Orthorhombic La2Cu2Al5Ga from first principles

La2Cu2Al5Ga was derived from LaCuGa3 (I4mm) by replacing 83.3% of the Ga by Al in an ordered pattern.

Method
The geometry is from r2SCAN (500 eV cutoff) under symmetry constraints. Values from PBEsol and the machine-learned potential MACE-MPA-0 follow a separate relaxation.

Computing times, on virtual CPUs of a shared AMD EPYC server
Method | k-points | One run
r2SCAN | 6×6×6 | 1.9 min on 1 CPU
PBEsol | 6×6×6 | 72 s on 1 CPU
r2SCAN+D3(BJ)-ATM+SOC | 6×6×6 | 2.4 min on 8 CPUs
MACE-MPA-0 | n/a | under 1 s on 1 CPU
One run is the wall time to compute the 10-atom cell from scratch, at fixed geometry with those k-points, plus any analysis of its bands, orbitals and charges, which differs between methods.

The density of states is a broadened average over interpolated bands, and can be 20% or more from the value at the Fermi level itself.

Structure
{"space_group": "Amm2 (No. 38)", "abc_angstrom": [6.036, 6.035, 10.68], "angles": [90, 90, 90], "sites": [["Cu", "2b", 0.5, 0, 0.8735], ["Cu", "2a", 0, 0, 0.3743], ["Al", "2a", 0, 0, 0.6025], ["Ga", "2b", 0.5, 0, 0.1019], ["Al", "8f", 0.2514, 0.2483, 0.2582], ["La", "2a", 0, 0, 0.0105], ["La", "2b", 0.5, 0, 0.5101]]}

Properties
Property | Method and value
Formation energy (eV/atom) | r2SCAN gives −0.557, PBEsol gives −0.515, MACE-MPA-0 gives −0.519
Volume per atom (Å³) | r2SCAN gives 19.45, PBEsol gives 19.03, MACE-MPA-0 gives 19.68
Bulk modulus (GPa) | r2SCAN gives 87, PBEsol gives 89, MACE-MPA-0 gives 78
Density of states within 0.4 eV of E_F (states/eV per atom) | r2SCAN gives 0.28, PBEsol gives 0.30

It has no band gap in r2SCAN, and the states at the Fermi level are mainly La d and Al p.

Stability
At 0 K, PBEsol finds no imaginary vibration at the zone centre. Its r2SCAN energy of mixing from LaCuGa3 and LaCuAl3 in the I4mm structure is −23 meV/atom.